Relaxed structures: ZrNbO4

Films of ZrNbO4 with (001) faces were cut to different thicknesses. Each has the bulk's composition, and bare surfaces. Indices refer to the conventional cell of the ordered crystal (C2/m). The in-plane lattice was held at the bulk's, and all atoms relaxed.

ZrNbO4 (C2/m), relaxed in r2SCAN+D3(BJ):
{"group": "C2/m", "cell": {"a": 13.42, "b": 3.877, "c": 6.854, "beta": 110.43}, "sites": [["Nb", "4i", 0.0926, 0, 0.6641], ["O", "4i", 0.0557, 0, 0.3329], ["O", "4i", 0.1268, 0.5, 0.6643], ["O", "4i", 0.142, 0, 0.9726], ["O", "4i", 0.2421, 0.5, 0.3503], ["Zr", "4i", 0.1923, 0, 0.2675]]}

The (001) surface of ZrNbO4 (C2/m), 6.4 Å film, relaxed in r2SCAN:
12
Lattice="3.8837 0 0 -1.9418 6.7258 0 0 0 17.4943" pbc="T T F"
O 0 1.84 6.396
O 1.942 0.091 6.487
O 1.942 4.436 6.557
Nb 1.942 6.339 6.825
Zr 1.942 2.411 6.852
O 1.942 6.371 8.705
O 1.942 2.363 8.789
Zr 1.942 6.322 10.642
Nb 1.942 2.395 10.669
O 1.942 4.298 10.938
O 0 1.916 11.007
O 1.942 0.168 11.098

The (001) surface of ZrNbO4 (C2/m), 6.4 Å film, relaxed in PBEsol:
12
Lattice="3.8755 0 0 -1.9377 6.6937 0 0 0 17.4943" pbc="T T F"
O 0 1.816 6.39
O 1.938 0.067 6.464
O 1.938 4.404 6.608
Nb 1.938 6.306 6.841
Zr 1.938 2.371 6.85
O 1.938 6.389 8.703
O 1.938 2.303 8.791
Zr 1.938 6.321 10.644
Nb 1.938 2.386 10.653
O 1.938 4.287 10.886
O 0 1.931 11.03
O 1.938 0.182 11.104

The (001) surface of ZrNbO4 (C2/m), 6.4 Å film, relaxed in r2SCAN+D3(BJ):
12
Lattice="3.8762 0 0 -1.9381 6.7088 0 0 0 17.4943" pbc="T T F"
O 0 1.836 6.389
O 1.938 0.092 6.482
O 1.938 4.425 6.556
Nb 1.938 6.327 6.827
Zr 1.938 2.405 6.852
O 1.938 6.359 8.705
O 1.938 2.352 8.789
Zr 1.938 6.307 10.643
Nb 1.938 2.385 10.667
O 1.938 4.286 10.938
O 0 1.91 11.012
O 1.938 0.166 11.105

The (001) surface of ZrNbO4 (C2/m), 12.8 Å film, relaxed in r2SCAN:
24
Lattice="3.8837 0 0 -1.9418 6.7258 0 0 0 23.8943" pbc="T T F"
O 0 1.888 6.447
O 1.942 4.554 6.442
O 1.942 0.162 6.473
Nb 1.942 6.424 6.763
Zr 1.942 2.506 6.956
O 1.942 6.402 8.589
O 1.942 2.488 8.809
Zr 1.942 6.337 10.577
O 1.942 4.376 10.815
O 0 1.88 10.946
Nb 1.942 2.381 10.903
O 1.942 0.078 11.016
O 0 4.494 12.948
O 1.942 6.296 12.878
Nb 1.942 3.993 12.991
O 1.942 1.998 13.079
Zr 1.942 0.037 13.317
O 1.942 3.886 15.085
O 0 6.698 15.305
Zr 1.942 3.868 16.939
Nb 0 6.676 17.131
O 0 4.486 17.448
O 1.942 6.212 17.421
O 1.942 1.82 17.453

The (001) surface of ZrNbO4 (C2/m), 12.8 Å film, relaxed in PBEsol:
24
Lattice="3.8755 0 0 -1.9377 6.6937 0 0 0 23.8943" pbc="T T F"
O 1.938 0.12 6.5
O 0 1.837 6.468
O 1.938 4.482 6.501
Nb 1.938 6.355 6.798
Zr 1.938 2.436 6.983
O 1.938 6.353 8.62
O 1.938 2.411 8.841
Zr 1.938 6.276 10.603
O 1.938 4.313 10.802
Nb 1.938 2.335 10.903
O 1.938 0.07 11.012
O 0 1.862 10.968
O 0 4.482 12.927
O 1.938 6.274 12.882
Nb 1.938 4.009 12.991
O 1.938 2.031 13.092
Zr 1.938 0.068 13.292
O 1.938 3.932 15.053
O 0 6.685 15.275
Zr 1.938 3.908 16.911
Nb 0 6.682 17.097
O 1.938 1.862 17.394
O 0 4.507 17.426
O 1.938 6.224 17.394

The (001) surface of ZrNbO4 (C2/m), 12.8 Å film, relaxed in r2SCAN+D3(BJ):
24
Lattice="3.8762 0 0 -1.9381 6.7088 0 0 0 23.8943" pbc="T T F"
O 1.938 4.542 6.447
O 1.938 0.164 6.475
O 0 1.887 6.451
Nb 1.938 6.41 6.768
Zr 1.938 2.502 6.964
O 1.938 6.389 8.593
O 1.938 2.48 8.818
Zr 1.938 6.32 10.578
O 1.938 4.363 10.813
Nb 1.938 2.373 10.905
O 1.938 0.077 11.018
O 0 1.875 10.952
O 0 4.483 12.943
O 1.938 6.281 12.876
Nb 1.938 3.985 12.989
O 1.938 1.995 13.081
Zr 1.938 0.038 13.317
O 1.938 3.878 15.077
O 0 6.678 15.301
Zr 1.938 3.856 16.93
Nb 0 6.656 17.126
O 1.938 1.816 17.448
O 0 4.471 17.443
O 1.938 6.194 17.419

The (001) surface of ZrNbO4 (C2/m), 19.2 Å film, relaxed in r2SCAN:
36
Lattice="3.8837 0 0 -1.9418 6.7258 0 0 0 30.2942" pbc="T T F"
O 0 1.871 6.407
O 1.942 4.549 6.427
O 1.942 0.141 6.459
Nb 1.942 6.418 6.781
Zr 1.942 2.501 6.898
O 1.942 6.403 8.589
O 1.942 2.47 8.749
Zr 1.942 6.352 10.617
O 1.942 4.374 10.74
O 0 1.932 10.846
Nb 1.942 2.392 10.827
O 1.942 0.132 10.951
Nb 1.942 4.051 12.934
O 0 4.547 12.895
O 1.942 6.354 12.874
O 1.942 2.046 12.96
Zr 1.942 0.081 13.471
O 1.942 3.957 14.944
O 1.942 0.058 15.35
Zr 1.942 3.934 16.823
O 1.942 1.969 17.334
O 0 4.386 17.42
O 1.942 6.194 17.4
Nb 0 6.69 17.361
O 1.942 3.883 19.343
O 0 2.083 19.448
Nb 1.942 1.623 19.467
O 0 6.366 19.554
Zr 0 4.389 19.677
O 1.942 1.545 21.545
O 0 4.338 21.706
Zr 1.942 1.514 23.396
Nb 0 4.322 23.513
O 1.942 3.874 23.835
O 0 2.144 23.887
O 0 6.192 23.867

The (001) surface of ZrNbO4 (C2/m), 19.2 Å film, relaxed in PBEsol:
36
Lattice="3.8755 0 0 -1.9377 6.6937 0 0 0 30.2942" pbc="T T F"
O 0 1.824 6.443
O 1.938 0.103 6.506
O 1.938 4.486 6.497
Nb 1.938 6.357 6.836
Zr 1.938 2.441 6.936
O 1.938 6.349 8.638
O 1.938 2.399 8.788
O 1.938 4.304 10.74
Zr 1.938 6.283 10.667
Nb 1.938 2.342 10.841
O 0 1.895 10.872
O 1.938 0.108 10.984
Nb 1.938 4.043 12.942
O 0 4.526 12.893
O 1.938 6.321 12.903
O 1.938 2.045 12.976
Zr 1.938 0.082 13.478
O 1.938 3.953 14.938
O 1.938 0.043 15.356
Zr 1.938 3.914 16.816
O 1.938 1.951 17.318
O 0 4.369 17.391
O 1.938 6.164 17.401
Nb 0 6.646 17.352
O 1.938 3.888 19.311
O 0 2.101 19.422
Nb 1.938 1.653 19.453
Zr 0 4.406 19.627
O 0 6.386 19.554
O 1.938 1.597 21.506
O 0 4.341 21.657
Zr 1.938 1.555 23.358
Nb 0 4.332 23.458
O 1.938 3.893 23.788
O 0 6.204 23.797
O 0 2.172 23.851

The (001) surface of ZrNbO4 (C2/m), 19.2 Å film, relaxed in r2SCAN+D3(BJ):
36
Lattice="3.8762 0 0 -1.9381 6.7088 0 0 0 30.2942" pbc="T T F"
O 0 1.881 6.417
O 1.938 4.549 6.439
O 1.938 0.154 6.47
Nb 1.938 6.417 6.795
Zr 1.938 2.509 6.913
O 1.938 6.4 8.6
O 1.938 2.472 8.763
Zr 1.938 6.342 10.627
O 1.938 4.369 10.742
Nb 1.938 2.391 10.836
O 0 1.933 10.857
O 1.938 0.137 10.962
Nb 1.938 4.049 12.936
O 0 4.543 12.895
O 1.938 6.346 12.879
O 1.938 2.047 12.968
Zr 1.938 0.086 13.476
O 1.938 3.95 14.941
O 1.938 0.055 15.353
Zr 1.938 3.918 16.818
O 1.938 1.958 17.327
O 0 4.368 17.415
O 1.938 6.171 17.399
Nb 0 6.665 17.358
O 1.938 3.867 19.332
O 0 2.072 19.437
Nb 1.938 1.614 19.459
O 0 6.345 19.552
Zr 0 4.371 19.668
O 1.938 1.533 21.532
O 0 4.314 21.694
Zr 1.938 1.496 23.382
Nb 0 4.297 23.499
O 1.938 3.851 23.825
O 0 2.123 23.877
O 0 6.164 23.856
